Relaxed structures: Pt2S2SeTe

In Pt2S2SeTe, a fraction x of the Pt atoms was replaced by Sn. Every composition used one cell of 12 atoms with 4 of these sites, and the atoms and the lattice relaxed.

Pt2S2SeTe (P1), relaxed in vdW-DF3-opt1 (Quantum ESPRESSO):
12
Lattice="-2.5351 -1.8795 -5.2654 -5.8339 -1.879 0.3479 -0.0028 7.5248 -0.001" pbc="T T T"
Pt -3.032 0.002 -4.269
Pt -3.034 3.764 -4.269
Se -5.219 0.001 -3.076
Se -5.221 3.764 -3.076
S -2.513 1.884 -2.749
S -2.514 5.646 -2.75
Pt -4.669 1.883 -1.512
Pt -4.671 5.646 -1.513
Te -1.226 -0.001 -0.716
Te -1.227 3.762 -0.716
S -4.268 0.003 0.026
S -4.27 3.765 0.026

Pt2S2SeTe (P1), relaxed in HSE06+D3(BJ) (our DFT code):
12
Lattice="-2.4424 -1.8521 -5.1604 -5.6891 -1.8513 0.3738 -0.0011 7.409 0.0003" pbc="T T T"
Pt -2.935 0 -4.182
Pt -2.936 3.705 -4.182
Se -5.094 0 -3.004
Se -5.094 3.705 -3.004
S -2.418 1.853 -2.684
S -2.418 5.557 -2.684
Pt -4.545 1.853 -1.46
Pt -4.545 5.557 -1.459
Te -1.19 0 -0.693
Te -1.191 3.704 -0.693
S -4.148 0.001 0.057
S -4.149 3.706 0.057

Pt2S2SeTe (P1), relaxed in optB88-vdW (CP2K):
12
Lattice="-2.8194 -1.8897 -5.4377 -6.1342 -1.8893 0.1886 -0.0026 7.5652 -0.001" pbc="T T T"
Pt -3.316 0.002 -4.44
Pt -3.317 3.785 -4.44
Se -5.542 0.001 -3.258
Se -5.544 3.784 -3.258
S -2.781 1.893 -2.909
S -2.783 5.676 -2.909
Pt -4.957 1.893 -1.67
Pt -4.959 5.676 -1.67
Te -1.258 0 -0.734
Te -1.259 3.782 -0.734
S -4.534 0.002 -0.115
S -4.535 3.785 -0.115

SnPt3S4Se2Te2 (P1), relaxed in rVV10 (our DFT code):
12
Lattice="-2.9575 -1.9205 -5.4965 -6.3775 -1.9148 0.156 -0.0099 7.6883 0.002" pbc="T T T"
Pt -3.498 0.02 -4.51
Pt -3.479 3.829 -4.518
Se -5.778 0.12 -3.398
Se -5.765 3.723 -3.431
S -2.828 5.775 -3.018
S -2.961 1.922 -2.925
Pt -5.193 1.928 -1.713
Sn -5.098 5.774 -1.69
Te -1.403 0.001 -0.675
Te -1.256 3.841 -0.746
S -4.732 3.719 -0.054
S -4.748 0.147 -0.01

SnPt3S4Se2Te2 (P1), relaxed in HSE06+D3(BJ) (our DFT code):
12
Lattice="-2.7582 -1.8621 -5.2935 -6.0529 -1.8549 0.2051 -0.0086 7.4449 0.0047" pbc="T T T"
Pt -3.281 0.015 -4.326
Pt -3.252 3.707 -4.333
Se -5.471 3.612 -3.276
Se -5.493 0.105 -3.236
S -2.631 5.588 -2.873
S -2.748 1.858 -2.804
Pt -4.906 1.865 -1.614
Sn -4.823 5.592 -1.591
Te -1.351 0 -0.659
Te -1.219 3.721 -0.713
S -4.481 0.13 0.033
S -4.455 3.614 -0.02

SnPtS2SeTe (Cm), relaxed in r2SCAN+D3(BJ) (our DFT code):
{"group": "Cm", "cell": {"a": 12.903, "b": 3.77, "c": 6.483, "beta": 117.19}, "sites": [["Pt", "2a", 0.0033, 0.5, 0.8352], ["S", "2a", 0.1189, 0, 0.7955], ["S", "2a", 0.1214, 0.5, 0.2518], ["Se", "2a", 0.3783, 0, 0.4072], ["Sn", "2a", 0.012, 0, 0.3518], ["Te", "2a", 0.3661, 0.5, 0.8585]]}

SnPtS2SeTe (started in Cm), relaxed in rVV10 (our DFT code):
12
Lattice="-3.1257 -1.9416 -5.5307 -6.6431 -1.9414 0.1091 0.0006 7.762 0.0007" pbc="T T T"
Pt -3.677 -0.001 -4.564
Pt -3.677 3.88 -4.564
Se -6.016 -0.001 -3.57
Se -6.016 3.88 -3.569
S -3.041 1.939 -3.03
S -3.04 5.82 -3.029
Sn -5.334 1.94 -1.745
Sn -5.334 5.821 -1.745
Te -1.398 0 -0.708
Te -1.398 3.881 -0.707
S -4.955 -0.001 0.064
S -4.955 3.88 0.064

SnPtS2SeTe (started in Cm), relaxed in vdW-DF3-opt1 (Quantum ESPRESSO):
12
Lattice="-3.0182 -1.9122 -5.403 -6.4786 -1.9121 0.1428 0.0008 7.6443 0.0008" pbc="T T T"
Pt -3.555 -0.001 -4.443
Pt -3.555 3.821 -4.442
Se -5.854 -0.001 -3.474
Se -5.853 3.821 -3.473
S -2.93 1.909 -2.952
S -2.93 5.732 -2.952
Sn -5.195 1.91 -1.676
Sn -5.194 5.732 -1.676
Te -1.388 0 -0.707
Te -1.388 3.823 -0.707
S -4.819 -0.001 0.103
S -4.818 3.821 0.103

SnPtS2SeTe (Cm), relaxed in HSE06+D3(BJ) (our DFT code):
{"group": "Cm", "cell": {"a": 12.385, "b": 3.74, "c": 6.416, "beta": 118.95}, "sites": [["Pt", "2a", 0.0044, 0.5, 0.8359], ["S", "2a", 0.1254, 0, 0.8037], ["S", "2a", 0.1261, 0.5, 0.2607], ["Se", "2a", 0.3725, 0, 0.3987], ["Sn", "2a", 0.0119, 0, 0.3521], ["Te", "2a", 0.3598, 0.5, 0.8488]]}

SnPtS2SeTe (started in Cm), relaxed in optB88-vdW (CP2K):
12
Lattice="-3.2028 -1.9319 -5.5375 -6.7328 -1.9318 0.0687 0.0001 7.7257 0.0002" pbc="T T T"
Pt -3.752 -0.001 -4.567
Pt -3.752 3.862 -4.567
Se -6.091 0 -3.593
Se -6.091 3.863 -3.593
S -3.128 1.931 -3.072
S -3.128 5.794 -3.072
Sn -5.419 1.931 -1.768
Sn -5.419 5.794 -1.768
Te -1.4 0 -0.722
Te -1.4 3.863 -0.722
S -5.049 0 0.05
S -5.049 3.862 0.05

Sn3PtS4Se2Te2 (P1), relaxed in HSE06+D3(BJ) (our DFT code):
12
Lattice="-3.3543 -1.8715 -5.6518 -6.6942 -1.8699 -0.122 0.0028 7.4646 0.0041" pbc="T T T"
Pt -3.877 -0.005 -4.7
Sn -3.829 3.731 -4.646
Se -6.142 0.002 -3.726
Se -6.324 3.726 -3.608
S -3.203 1.763 -3.159
S -3.208 5.69 -3.11
Sn -5.457 1.86 -1.926
Sn -5.479 5.598 -1.932
Te -1.44 0.119 -0.773
Te -1.411 3.607 -0.8
S -4.818 3.735 -0.273
S -5.037 -0.013 -0.189

Sn2S2SeTe (P1), relaxed in r2SCAN+D3(BJ) (our DFT code):
12
Lattice="-3.7159 -1.9152 -6.0179 -7.0421 -1.9147 -0.3203 -0.0021 7.659 -0.0006" pbc="T T T"
Sn -4.201 -0.001 -5.016
Sn -4.202 3.829 -5.016
Se -6.645 0 -3.92
Se -6.646 3.829 -3.92
S -3.513 1.915 -3.356
S -3.514 5.744 -3.356
Sn -5.857 1.915 -2.189
Sn -5.858 5.744 -2.189
Te -1.499 0 -0.869
Te -1.501 3.829 -0.869
S -5.183 0 -0.498
S -5.184 3.83 -0.498

Sn2S2SeTe (P1), relaxed in rVV10 (our DFT code):
12
Lattice="-3.5544 -1.9499 -6.0638 -6.9535 -1.9502 -0.1881 0.0011 7.7891 0.0001" pbc="T T T"
Sn -4.04 -0.003 -5.009
Sn -4.039 3.892 -5.009
Se -6.554 -0.003 -3.903
Se -6.553 3.892 -3.903
S -3.328 1.944 -3.321
S -3.327 5.839 -3.321
Sn -5.75 1.944 -2.116
Sn -5.749 5.839 -2.116
Te -1.551 0 -0.903
Te -1.55 3.895 -0.903
S -5.045 -0.003 -0.378
S -5.045 3.891 -0.378

Sn2S2SeTe (P1), relaxed in vdW-DF3-opt1 (Quantum ESPRESSO):
12
Lattice="-3.5616 -1.9046 -5.9827 -6.8945 -1.9051 -0.2286 0.0016 7.6072 0" pbc="T T T"
Sn -4.035 -0.003 -4.948
Sn -4.034 3.801 -4.948
Se -6.516 -0.003 -3.88
Se -6.515 3.801 -3.88
S -3.323 1.899 -3.28
S -3.322 5.702 -3.28
Sn -5.715 1.899 -2.116
Sn -5.715 5.702 -2.116
Te -1.54 0 -0.896
Te -1.539 3.804 -0.896
S -5.008 -0.003 -0.407
S -5.007 3.8 -0.407

Sn2S2SeTe (P1), relaxed in HSE06+D3(BJ) (our DFT code):
12
Lattice="-3.5093 -1.8938 -5.854 -6.7958 -1.8938 -0.2218 0.0002 7.5669 0" pbc="T T T"
Sn -3.987 -0.002 -4.863
Sn -3.987 3.781 -4.863
Se -6.414 -0.002 -3.784
Se -6.414 3.781 -3.784
S -3.301 1.89 -3.221
S -3.301 5.673 -3.221
Sn -5.623 1.89 -2.067
Sn -5.623 5.673 -2.067
Te -1.484 0 -0.863
Te -1.484 3.783 -0.863
S -4.952 -0.002 -0.391
S -4.952 3.781 -0.391

Sn2S2SeTe (started in P1), relaxed in optB88-vdW (CP2K):
{"group": "Cm", "cell": {"a": 13.935, "b": 3.935, "c": 6.794, "beta": 118.66}, "sites": [["S", "2a", 0.1267, 0.5, 0.9598], ["S", "2a", 0.127, 0, 0.458], ["Se", "2a", 0.3772, 0, 0.3773], ["Sn", "2a", 0.0063, 0, 0.6708], ["Sn", "2a", 0.007, 0.5, 0.1762], ["Te", "2a", 0.3554, 0.5, 0.8579]]}
